Crystal record: TiNb2MoN2 (P4mm)

This crystal was built from TiTa2MoN2 (P4mm; itself made from TaMoN by substitution) by replacing Ta by Nb.

The geometry is from PBEsol (420 eV cutoff) under symmetry constraints. Values from the machine-learned potential MACE-MPA-0 follow a separate relaxation.

Computing times, on virtual CPUs of a shared Intel Xeon (Granite Rapids) server
Method | k-points | Work | Runs | Total CPU time
PBEsol | 11×11×5 | 4 cells of 6 atoms, relaxed, some with phonons, elastic constants, plasma energy and resistivity | 182 | 15 h
r2SCAN | 11×11×5 | 4 cells of 6 atoms, relaxed, some with phonons, elastic constants and resistivity | 102 | 24 h
MACE-MPA-0 | n/a | 4 cells of 6 atoms, relaxed, some with phonons and elastic constants | 166 | 1.1 min
This crystal was computed as one of a series. A total includes any relaxation, mostly from another method's geometry, and further runs for band edges, spin states, other properties or references, whose cells and meshes can differ.

The plasma energy is the unscreened one, from the bands' slopes on the Fermi surface, which was sampled on a fine grid of its own, and not on the k-mesh. It is not the plasmon's energy, which is shifted by transitions between bands. Among metals that have been measured, Drude fits to optical data mostly come within 10% of such values for simple and noble metals. They are up to about 40% lower for transition metals and their compounds, and lower still for strongly correlated ones. The mean over directions is a root mean square, and can be far from the value in any one direction: here the values in the basal plane and along c differ by a factor of up to 2.0. The resistivity is only the part that phonons cause in a perfect, ordered crystal, by the Boltzmann equation with harmonic phonons and no thermal expansion. In tests, half of 39 compounds measured 1.2 to 2 times PBEsol's, in part from their defects. A third measured more, carbides often several times as much, and a few somewhat less. The mean over directions is the inverse of the mean conductivity, and is near a polycrystal's value. A review of the runs doubts the resistivity from phonons at 300 K (mean over directions) from r2SCAN, as the k-mesh, or the interpolation on it, may be too coarse.

The crystal is tetragonal (P4mm). Its primitive cell in POSCAR format:
TiNb2MoN2
1.0
3.0881 0 0
0 3.0881 0
0 0 7.682
N Ti Mo Nb
2 1 1 2
Direct
0 0 0.3703
0.5 0.5 0.6288
0.5 0.5 0.9076
0 0 0.0949
0 0 0.6607
0.5 0.5 0.3376

Property | Method and value
Formation energy (eV/atom) | PBEsol gives −0.937, MACE-MPA-0 gives −0.804
Volume per atom (Å³) | PBEsol gives 12.21, MACE-MPA-0 gives 12.58
Resistivity from phonons at 300 K (mean over directions), in μΩ cm | PBEsol gives 30.5
Drude plasma energy (mean over directions), in eV | PBEsol gives 4.44

It has no band gap in PBEsol, and the states at the Fermi level are mainly Nb d, Ti d and Mo d.

At 0 K, PBEsol finds no imaginary vibration in a supercell of 108 atoms.